Relaxed structures: La2PbSnO6

In La2PbSnO6, every La atom was replaced by Sc, Y or Bi. Each began in the structure of La2PbSnO6, and the atoms and the lattice relaxed within its symmetry.

La2PbSnO6 (R-3), relaxed in r2SCAN (our DFT code):
{"group": "R-3", "cell": {"a": 6.175, "c": 14.517}, "sites": [["La", "6c", 0, 0, 0.2265], ["O", "18f", 0.0129, 0.7385, 0.0864], ["Pb", "3b", 0, 0, 0.5], ["Sn", "3a", 0, 0, 0]]}

La2PbSnO6 (R-3), relaxed in BLYP (SIESTA):
{"group": "R-3", "cell": {"a": 6.33, "c": 15.22}, "sites": [["La", "6c", 0, 0, 0.2207], ["O", "18f", 0.0079, 0.7353, 0.0879], ["Pb", "3b", 0, 0, 0.5], ["Sn", "3a", 0, 0, 0]]}

Sc2PbSnO6 (R-3), relaxed in r2SCAN (our DFT code):
{"group": "R-3", "cell": {"a": 5.688, "c": 15.114}, "sites": [["O", "18f", 0.0351, 0.4142, 0.5779], ["Pb", "3b", 0, 0, 0.5], ["Sc", "6c", 0, 0, 0.1971], ["Sn", "3a", 0, 0, 0]]}

Sc2PbSnO6 (R-3), relaxed in BLYP (SIESTA):
{"group": "R-3", "cell": {"a": 5.817, "c": 15.657}, "sites": [["O", "18f", 0.0332, 0.4143, 0.5761], ["Pb", "3b", 0, 0, 0.5], ["Sc", "6c", 0, 0, 0.197], ["Sn", "3a", 0, 0, 0]]}

Y2PbSnO6 (R-3), relaxed in r2SCAN (our DFT code):
{"group": "R-3", "cell": {"a": 5.964, "c": 14.95}, "sites": [["O", "18f", 0.0161, 0.7375, 0.9123], ["Pb", "3b", 0, 0, 0.5], ["Sn", "3a", 0, 0, 0], ["Y", "6c", 0, 0, 0.2074]]}

Y2PbSnO6 (R-3), relaxed in BLYP (SIESTA):
{"group": "R-3", "cell": {"a": 6.096, "c": 15.578}, "sites": [["O", "18f", 0.0211, 0.2825, 0.9107], ["Pb", "3b", 0, 0, 0.5], ["Sn", "3a", 0, 0, 0], ["Y", "6c", 0, 0, 0.205]]}

Bi2PbSnO6 (R-3), relaxed in BLYP (SIESTA):
{"group": "R-3", "cell": {"a": 6.437, "c": 15.176}, "sites": [["Bi", "6c", 0, 0, 0.2085], ["O", "18f", 0.0196, 0.7574, 0.0945], ["Pb", "3b", 0, 0, 0.5], ["Sn", "3a", 0, 0, 0]]}

Y2PbSnO6 (R-3), held on the lattice of La2PbSnO6, relaxed in PBEsol (our DFT code):
{"group": "R-3", "cell": {"a": 6.153, "c": 14.526}, "sites": [["O", "18f", 0.0176, 0.277, 0.9104], ["Pb", "3b", 0, 0, 0.5], ["Sn", "3a", 0, 0, 0], ["Y", "6c", 0, 0, 0.2082]]}

Y2PbSnO6 (R-3), held on the lattice of La2PbSnO6, relaxed in r2SCAN (our DFT code):
{"group": "R-3", "cell": {"a": 6.175, "c": 14.517}, "sites": [["O", "18f", 0.017, 0.276, 0.9111], ["Pb", "3b", 0, 0, 0.5], ["Sn", "3a", 0, 0, 0], ["Y", "6c", 0, 0, 0.2093]]}

Y2PbSnO6 (R-3), held on the lattice of La2PbSnO6, relaxed in BLYP (SIESTA):
{"group": "R-3", "cell": {"a": 6.33, "c": 15.22}, "sites": [["O", "18f", 0.0228, 0.2797, 0.9094], ["Pb", "3b", 0, 0, 0.5], ["Sn", "3a", 0, 0, 0], ["Y", "6c", 0, 0, 0.2056]]}
